Computed properties of LaLuTaNbO8 (P2)

This crystal was built from Lu2TaNbO8 (P2; itself made from LuTaO4 by substitution) by replacing 50% of the Lu by La in an ordered pattern.

The geometry is from PBEsol (VASP, 520 eV cutoff) under symmetry constraints. Single-point runs followed with the hybrid HSE06 (VASP). Values from the machine-learned potential MACE-MPA-0 follow a separate relaxation.

Computing times, on virtual CPUs of a shared Intel Xeon server
Method | k-points | One run
PBEsol (VASP) | 5×4×5 | 7.2 min on 1 CPU
TPSS (VASP) | 5×4×5 | 55 min on 1 CPU
HSE06 (VASP) | 3×3×3 | 12 min on 8 CPUs
MACE-MPA-0 | n/a | under 1 s on 1 CPU
One run is the wall time to compute the 12-atom cell from scratch, at fixed geometry with those k-points, plus any analysis of its bands, orbitals and charges, which differs between methods.

The crystal is monoclinic (P2). Its primitive cell in POSCAR format:
LaLuTaNbO8
1.0
5.1627 0 -0.0403
0 5.5344 0
-0.5659 0 5.3154
O Nb La Lu Ta
8 1 1 1 1
Direct
0.7219 0.4426 0.7591
0.2781 0.4426 0.2409
0.2646 0.5702 0.7469
0.7354 0.5702 0.2531
0.2529 0.905 0.342
0.7471 0.905 0.658
0.7478 0.0835 0.1314
0.2522 0.0835 0.8686
0.5 0.308 0
0 0.234 0.5
0 0.7654 0
0.5 0.6898 0.5

Property | Method and value
Band gap (eV) | PBEsol gives 3.50, HSE06 gives 5.03
Formation energy (eV/atom) | PBEsol gives −3.273, MACE-MPA-0 gives −3.344
Volume per atom (Å³) | PBEsol gives 12.65, MACE-MPA-0 gives 13.19
Mean static permittivity | PBEsol gives 19.4
Harmonic-mean electron mass (m_e) | PBEsol gives 2.290
Harmonic-mean hole mass (m_e) | PBEsol gives 1.91

In PBEsol the gap is indirect; the valence edge is mainly O p; the conduction edge is mainly Nb d.

At 0 K, PBEsol finds no imaginary vibration at the zone centre, though MACE-MPA-0 finds it unstable against strain. Its PBEsol energy of mixing from Lu2TaNbO8 and La2TaNbO8 in the P2 structure is +17 meV/atom.